Relaxed structures: MgScYO4

In MgScYO4 at 6 GPa, every Y atom was replaced by Al or Lu. Each began in the structure of MgScYO4, and the atoms and the lattice relaxed at 6 GPa within its symmetry.

MgScAlO4 (Aem2), at 6 GPa, relaxed in PBE:
{"group": "Aem2", "cell": {"a": 5.107, "b": 5.565, "c": 10.787}, "sites": [["Al", "4c", 0.3267, 0.25, 0.0841], ["Mg", "4c", 0.2371, 0.25, 0.7461], ["O", "4a", 0, 0, 0.3241], ["O", "4b", 0.5, 0, 0.1597], ["O", "4c", 0.0149, 0.25, 0.586], ["O", "4c", 0.4227, 0.25, 0.9273], ["Sc", "4c", 0.1873, 0.25, 0.4227]]}

MgScLuO4 (Aem2), at 6 GPa, relaxed in PBE (doubtful):
{"group": "Aem2", "cell": {"a": 5.395, "b": 5.353, "c": 11.097}, "sites": [["Lu", "4c", 0.2573, 0.25, 0.3976], ["Mg", "4c", 0.2537, 0.25, 0.7452], ["O", "4a", 0, 0, 0.198], ["O", "4b", 0.5, 0, 0.2959], ["O", "4c", 0.1373, 0.25, 0.9368], ["O", "4c", 0.3882, 0.25, 0.5713], ["Sc", "4c", 0.2424, 0.25, 0.1051]]}
